Computed properties of PdCuSn2 (P3m1)

This crystal was derived from AuCuSn2 (P3m1; itself made from AuSn by substitution) by replacing Au by Pd.

The geometry is from PBEsol (Quantum ESPRESSO, 60 Ry cutoff) under symmetry constraints. Values from the machine-learned potential MACE-MPA-0 and PBE (VASP) follow a separate relaxation.

Computing times, on virtual CPUs of a shared server
Method | k-points | One run
PBEsol (Quantum ESPRESSO) | 8×8×2 | 6.2 min on 8 CPUs
PBE (VASP) | 8×8×2 | not given
MACE-MPA-0 | n/a | under 1 s on 1 CPU
One run is the wall time to compute the 12-atom cell from scratch, at fixed geometry with those k-points, plus any analysis of its bands, orbitals and charges, which differs between methods.

The density of states is a broadened average over interpolated bands, and can be 20% or more from the value at the Fermi level itself.

Trigonal, P3m1 (No. 156), with a = 4.064 Å, c = 15.906 Å
Cu 1a (0, 0, 0.9975), 1a (0, 0, 0.5056), 1a (0, 0, 0.6637)
Sn 1c (2/3, 1/3, 0.2512), 1b (1/3, 2/3, 0.0780), 1c (2/3, 1/3, 0.5848), 1b (1/3, 2/3, 0.4235), 1c (2/3, 1/3, 0.9171), 1b (1/3, 2/3, 0.7453)
Pd 1a (0, 0, 0.1630), 1a (0, 0, 0.3391), 1a (0, 0, 0.8312)

Formation energy (eV/atom): PBEsol gives −0.311, MACE-MPA-0 gives −0.267, PBE gives −0.273
Volume per atom (Å³): PBEsol gives 18.96, MACE-MPA-0 gives 20.09, PBE gives 19.94
Bulk modulus (GPa): MACE-MPA-0 gives 81
Density of states within 0.4 eV of E_F (states/eV per atom): PBEsol gives 0.37, PBE gives 0.39

It has no band gap in PBEsol.

At 0 K, MACE-MPA-0 finds no imaginary vibration in a supercell of 48 atoms.